Relaxed structures: La6RuIr2Rh

One point defect at a time was put into La6RuIr2Rh: Ir vacancy (next to 6 La and 1 Rh); Ru-on-Ir antisite (next to 6 La and 1 Ru); Rh interstitial. The perfect cell has 30 atoms. Its lattice was held, and the atoms relaxed.

La6RuIr2Rh (R3), relaxed in r2SCAN+D3(BJ)-ATM:
{"group": "R3", "cell": {"a": 7.192, "c": 19.471}, "sites": [["Ir", "3a", 0, 0, 0.2479], ["Ir", "3a", 0, 0, 0.7498], ["La", "9b", 0.0014, 0.3296, 0.5014], ["La", "9b", 0.0025, 0.668, 0.3333], ["Rh", "3a", 0, 0, 0.0864], ["Ru", "3a", 0, 0, 0.5876]]}

A neutral Ir vacancy (next to 6 La and 1 Rh) in La6RuIr2Rh (R3), 30-atom cell, relaxed in r2SCAN:
29
Lattice="-3.612 -6.2562 0 3.612 -6.2562 0 0 0 19.5568" pbc="T T T"
La 1.223 -10.387 0.019
La -2.382 -8.378 0.019
La 1.16 -6.26 0.019
Ru 0 -8.342 1.515
Ir 0 -4.171 1.692
La -1.181 -10.414 3.236
La 2.385 -8.328 3.236
La -1.204 -6.283 3.236
Rh 0 -4.171 4.824
Ir 0 0 4.901
La 1.192 -10.428 6.51
La -2.403 -8.33 6.51
La 1.211 -6.266 6.51
Ru 0 0 8.05
Ir 0 -8.342 8.19
La -1.26 -6.253 9.722
La 2.434 -4.221 9.722
La -1.174 -2.038 9.722
Rh 0 -8.342 11.36
Ir 0 -4.171 11.407
La 1.084 -6.232 12.988
La -2.327 -4.079 12.988
La 1.244 -2.201 12.988
Ru 0 -4.171 14.634
La -1.194 -10.44 16.325
La 2.414 -8.327 16.325
La -1.22 -6.258 16.325
Ir 0 -8.342 17.887
Rh 0 0 17.884

A neutral Ir vacancy (next to 6 La and 1 Rh) in La6RuIr2Rh (R3), 30-atom cell, relaxed in PBEsol:
29
Lattice="-3.5605 -6.167 0 3.5605 -6.167 0 0 0 19.2373" pbc="T T T"
La 1.159 -6.14 0.007
La -2.337 -4.101 0.007
La 1.178 -2.093 0.007
Ru 0 -8.223 1.471
Ir 0 -4.111 1.696
La -1.127 -10.258 3.182
La 2.327 -8.181 3.182
La -1.199 -6.229 3.182
Rh 0 -4.111 4.717
Ir 0 0 4.855
La 1.197 -10.25 6.406
La -2.354 -8.246 6.406
La 1.157 -6.172 6.406
Ru 0 0 7.902
Ir 0 -8.223 8.095
La -1.26 -6.134 9.573
La 2.382 -4.191 9.573
La -1.122 -2.009 9.573
Rh 0 -8.223 11.15
Ir 0 -4.111 11.267
La 1.222 -10.199 12.787
La -2.322 -8.293 12.787
La 1.1 -6.177 12.787
Ru 0 -4.111 14.363
La -1.188 -6.168 16.04
La 2.375 -4.112 16.04
La -1.187 -2.054 16.04
Ir 0 -8.223 17.613
Rh 0 0 17.566

A neutral Ir vacancy (next to 6 La and 1 Rh) in La6RuIr2Rh (R3), 30-atom cell, relaxed in r2SCAN+D3(BJ)-ATM:
29
Lattice="-3.5958 -6.2281 0 3.5958 -6.2281 0 0 0 19.471" pbc="T T T"
La 1.161 -6.223 0.013
La -2.374 -4.122 0.013
La 1.213 -2.111 0.013
Ru 0 -8.304 1.51
Ir 0 -4.152 1.689
La -1.163 -10.365 3.221
La 2.366 -8.281 3.221
La -1.203 -6.267 3.221
Rh 0 -4.152 4.8
Ir 0 0 4.885
La 1.194 -10.371 6.482
La -2.387 -8.305 6.482
La 1.193 -6.236 6.482
Ru 0 0 8.016
Ir 0 -8.304 8.163
La -1.261 -6.213 9.685
La 2.416 -4.213 9.685
La -1.155 -2.029 9.685
Rh 0 -8.304 11.307
Ir 0 -4.152 11.372
La 1.1 -6.216 12.935
La -2.338 -4.073 12.935
La 1.237 -2.167 12.935
Ru 0 -4.152 14.569
La -1.211 -6.228 16.242
La 2.404 -4.163 16.242
La -1.193 -2.065 16.242
Ir 0 -8.304 17.807
Rh 0 0 17.802

A neutral Ru-on-Ir antisite (next to 6 La and 1 Ru) in La6RuIr2Rh (R3), 30-atom cell, relaxed in r2SCAN:
30
Lattice="-3.612 -6.2562 0 3.612 -6.2562 0 0 0 19.5568" pbc="T T T"
La 1.199 -10.392 0.022
La -2.376 -8.355 0.022
La 1.176 -6.277 0.022
Ru 0 -8.342 1.568
Ir 0 -4.171 1.691
La -1.186 -10.417 3.253
La 2.391 -8.331 3.253
La -1.204 -6.277 3.253
Rh 0 -4.171 4.822
Ru 0 0 4.914
La 1.169 -10.469 6.495
La -2.427 -8.291 6.495
La 1.258 -6.266 6.495
Ru 0 0 8.051
Ir 0 -8.342 8.152
La -1.19 -10.43 9.732
La 2.404 -8.328 9.732
La -1.213 -6.267 9.732
Rh 0 -8.342 11.355
Ir 0 -4.171 11.391
La 1.198 -6.222 13.036
La -2.375 -4.183 13.036
La 1.177 -2.108 13.036
Ru 0 -4.171 14.578
Ir 0 0 14.703
La -1.199 -6.235 16.276
La 2.387 -4.177 16.276
La -1.188 -2.1 16.276
Ir 0 -8.342 17.935
Rh 0 0 17.879

A neutral Ru-on-Ir antisite (next to 6 La and 1 Ru) in La6RuIr2Rh (R3), 30-atom cell, relaxed in PBEsol:
30
Lattice="-3.5605 -6.167 0 3.5605 -6.167 0 0 0 19.2373" pbc="T T T"
La 1.184 -6.151 0.02
La -2.358 -4.116 0.02
La 1.175 -2.066 0.02
Ru 0 -8.223 1.521
Ir 0 -4.111 1.703
La -1.122 -10.269 3.198
La 2.334 -8.171 3.198
La -1.211 -6.227 3.198
Rh 0 -4.111 4.71
Ru 0 0 4.84
La 1.197 -6.167 6.389
La -2.379 -4.12 6.389
La 1.182 -2.047 6.389
Ru 0 0 7.889
Ir 0 -8.223 8.052
La -1.221 -6.145 9.572
La 2.371 -4.152 9.572
La -1.151 -2.038 9.572
Rh 0 -8.223 11.128
Ir 0 -4.111 11.246
La 1.177 -10.283 12.822
La -2.373 -8.211 12.822
La 1.196 -6.173 12.822
Ru 0 -4.111 14.319
Ir 0 0 14.498
La -1.141 -6.142 16.011
La 2.33 -4.084 16.011
La -1.188 -2.107 16.011
Rh 0 0 17.55
Ir 0 -8.223 17.683

A neutral Ru-on-Ir antisite (next to 6 La and 1 Ru) in La6RuIr2Rh (R3), 30-atom cell, relaxed in r2SCAN+D3(BJ)-ATM:
30
Lattice="-3.5958 -6.2281 0 3.5958 -6.2281 0 0 0 19.471" pbc="T T T"
La 1.2 -10.359 0.021
La -2.38 -8.315 0.021
La 1.18 -6.238 0.021
Ru 0 -8.304 1.566
Ir 0 -4.152 1.689
La -1.166 -10.37 3.238
La 2.373 -8.281 3.238
La -1.206 -6.261 3.238
Rh 0 -4.152 4.798
Ru 0 0 4.888
La 1.173 -10.412 6.466
La -2.412 -8.266 6.466
La 1.239 -6.234 6.466
Ru 0 0 8.018
Ir 0 -8.304 8.118
La -1.217 -6.228 9.688
La 2.406 -4.168 9.688
La -1.189 -2.061 9.688
Rh 0 -8.304 11.3
Ir 0 -4.152 11.347
La 1.198 -6.207 12.977
La -2.379 -4.162 12.977
La 1.181 -2.087 12.977
Ru 0 -4.152 14.517
Ir 0 0 14.643
La -1.179 -6.206 16.205
La 2.369 -4.146 16.205
La -1.189 -2.104 16.205
Rh 0 0 17.796
Ir 0 -8.304 17.863

A neutral Rh interstitial in La6RuIr2Rh (R3), 30-atom cell, relaxed in r2SCAN:
31
Lattice="-3.612 -6.2562 0 3.612 -6.2562 0 0 0 19.5568" pbc="T T T"
Ru 0 -8.342 1.438
Ir 0 -4.171 1.658
La -1.203 -10.414 3.218
La 2.396 -8.347 3.218
La -1.194 -6.264 3.218
Rh 0 -4.171 4.841
Ir 0 0 4.884
La 1.179 -10.45 6.537
La -2.415 -8.308 6.537
La 1.237 -6.267 6.537
Ru 0 0 8.06
Ir 0 -8.342 8.238
La -1.186 -10.44 9.785
La 2.41 -8.32 9.785
La -1.224 -6.265 9.785
Ir 0 -4.171 11.36
Rh 0 -8.342 11.462
La 1.21 -6.222 13.093
La -2.381 -4.193 13.093
La 1.172 -2.098 13.093
Ru 0 -4.171 14.518
Rh 0 -8.342 14.672
Ir 0 0 14.744
La -1.187 -6.208 16.225
La 2.357 -4.18 16.225
La -1.171 -2.125 16.225
Ir 0 -8.342 17.844
Rh 0 0 17.928
La 1.194 -10.398 19.527
La -2.377 -8.348 19.527
La 1.184 -6.28 19.527

A neutral Rh interstitial in La6RuIr2Rh (R3), 30-atom cell, relaxed in PBEsol:
31
Lattice="-3.5605 -6.167 0 3.5605 -6.167 0 0 0 19.2373" pbc="T T T"
Ru 0 -8.223 1.394
Ir 0 -4.111 1.661
La -1.148 -10.262 3.164
La 2.34 -8.198 3.164
La -1.192 -6.209 3.164
Rh 0 -4.111 4.724
Ir 0 0 4.841
La 1.188 -10.271 6.428
La -2.368 -8.228 6.428
La 1.18 -6.17 6.428
Ru 0 0 7.909
Ir 0 -8.223 8.132
La -1.229 -6.152 9.624
La 2.382 -4.155 9.624
La -1.153 -2.026 9.624
Rh 0 -8.223 11.244
Ir 0 -4.111 11.206
La 1.222 -6.159 12.867
La -2.385 -4.146 12.867
La 1.162 -2.029 12.867
Ru 0 -4.111 14.258
Rh 0 -8.223 14.436
Ir 0 0 14.549
La -1.135 -6.095 15.969
La 2.285 -4.103 15.969
La -1.15 -2.137 15.969
Ir 0 -8.223 17.568
Rh 0 0 17.6
La 1.187 -6.165 19.208
La -2.372 -4.112 19.208
La 1.185 -2.057 19.208

A neutral Rh interstitial in La6RuIr2Rh (R3), 30-atom cell, relaxed in r2SCAN+D3(BJ)-ATM:
31
Lattice="-3.5958 -6.2281 0 3.5958 -6.2281 0 0 0 19.471" pbc="T T T"
Ru 0 -8.304 1.442
Ir 0 -4.152 1.653
La -1.185 -10.365 3.203
La 2.377 -8.3 3.203
La -1.192 -6.248 3.203
Rh 0 -4.152 4.815
Ir 0 0 4.868
La 1.182 -10.392 6.506
La -2.399 -8.283 6.506
La 1.217 -6.237 6.506
Ru 0 0 8.028
Ir 0 -8.304 8.205
La -1.228 -6.228 9.741
La 2.412 -4.177 9.741
La -1.184 -2.051 9.741
Ir 0 -4.152 11.316
Rh 0 -8.304 11.402
La 1.215 -6.201 13.03
La -2.382 -4.18 13.03
La 1.167 -2.075 13.03
Ru 0 -4.152 14.465
Rh 0 -8.304 14.602
Ir 0 0 14.686
La -1.171 -6.17 16.157
La 2.333 -4.157 16.157
La -1.162 -2.129 16.157
Ir 0 -8.304 17.769
Rh 0 0 17.844
La 1.193 -10.36 19.441
La -2.377 -8.309 19.441
La 1.184 -6.243 19.441
